Crystal record: MoPtSi (F-43m)

This crystal was built from MoNiSi (F-43m; itself made from NiSi2 by substitution) by replacing Ni by Pt.

Structure relaxed by PBE in the program VASP. Relaxed separately: the machine-learned potential MACE-MPA-0 and PBEsol (GPAW).

Computing times, on virtual CPUs of a shared server
Method | k-points | One run
PBE (VASP) | 11×11×11 | not given
PBEsol (GPAW) | 11×11×11 | 34 s on 2 CPUs
r2SCAN (GPAW) | 11×11×11 | 81 s on 2 CPUs
MACE-MPA-0 | n/a | under 1 s on 1 CPU
One run is the wall time to compute the 3-atom cell from scratch, at fixed geometry with those k-points, plus any analysis of its bands, orbitals and charges, which differs between methods.

A machine-learned potential finds that this structure, once disturbed, distorts and gains at least 60 meV per atom. The density of states is a broadened average over interpolated bands, and can be 20% or more from the value at the Fermi level itself. The Fermi velocity is from interpolated bands, which at times puts it 10 to 20% too low.

Property | Method and value
Formation energy (eV/atom) | PBE gives 0.058, MACE-MPA-0 gives −0.007, PBEsol gives 0.057
Volume per atom (Å³) | PBE gives 17.30, MACE-MPA-0 gives 16.89, PBEsol gives 16.84
Bulk modulus (GPa) | PBE gives 189, MACE-MPA-0 gives 213
Density of states at E_F (states/eV per atom) | PBE gives 1.31, PBEsol gives 1.25
Shear modulus (GPa) | PBE gives 5, MACE-MPA-0 gives 19
Highest phonon at Γ (cm⁻¹) | PBE gives 246, MACE-MPA-0 gives 235
Mean Fermi velocity (10⁵ m/s) | PBE gives 2.4, PBEsol gives 2.5

It has no band gap in PBE, and the states at the Fermi level are mainly Mo d and Pt d.

At 0 K, PBE finds no imaginary vibration at the zone centre, though local-orbital PBE in the program SIESTA finds almost no stiffness against one strain. In PBE it is unstable against its elements.

data_MoPtSi
_symmetry_space_group_name_H-M 'F-43m'
_symmetry_Int_Tables_number 216
_cell_length_a 5.921
_cell_length_b 5.921
_cell_length_c 5.921
_cell_angle_alpha 90
_cell_angle_beta 90
_cell_angle_gamma 90
loop_
_atom_site_label
_atom_site_fract_x
_atom_site_fract_y
_atom_site_fract_z
Si1 0.25 0.25 0.75
Pt1 0 0 0
Mo1 0.25 0.25 0.25